Relaxed structures: Co3Ir

Films of Co3Ir with (0001) faces were cut to different thicknesses. Each has the bulk's composition, and bare surfaces. The in-plane lattice was held at the bulk's, and all atoms relaxed.

The (0001) surface of Co3Ir (P63/mmc), 4.1 Å film, spin-polarized, relaxed in PBE (VASP):
8
Lattice="5.1358 0 0 -2.5679 4.4478 0 0 0 15.0608" pbc="T T F"
Ir 1.284 0.741 6.517
Co 3.852 0.768 6.549
Co -0.023 2.952 6.549
Co 2.591 2.952 6.549
Co -0.023 1.496 8.512
Co 2.591 1.496 8.512
Co -1.284 3.68 8.512
Ir 1.284 3.706 8.544

The (0001) surface of Co3Ir (P63/mmc), 6.2 Å film, spin-polarized, relaxed in PBE (VASP):
12
Lattice="5.1358 0 0 -2.5679 4.4478 0 0 0 17.1217" pbc="T T F"
Ir 1.284 0.741 6.527
Co 3.852 0.769 6.545
Co -0.024 2.951 6.545
Co 2.592 2.951 6.545
Co -0.029 1.499 8.561
Co 2.597 1.499 8.561
Co -1.284 3.673 8.561
Ir 1.284 3.706 8.561
Ir 1.284 0.741 10.595
Co 3.852 0.769 10.576
Co -0.024 2.951 10.576
Co 2.592 2.951 10.576

The (0001) surface of Co3Ir (P63/mmc), 8.2 Å film, spin-polarized, relaxed in PBE (VASP):
16
Lattice="5.1358 0 0 -2.5679 4.4478 0 0 0 19.1825" pbc="T T F"
Ir 1.284 0.741 6.506
Co 3.852 0.772 6.528
Co -0.027 2.95 6.528
Co 2.595 2.95 6.528
Co -0.033 1.502 8.527
Co 2.601 1.502 8.527
Co -1.284 3.668 8.527
Ir 1.284 3.706 8.555
Ir 1.284 0.741 10.627
Co 3.852 0.78 10.656
Co -0.033 2.946 10.656
Co 2.601 2.946 10.656
Co -0.027 1.498 12.655
Co 2.595 1.498 12.655
Co -1.284 3.676 12.655
Ir 1.284 3.706 12.676
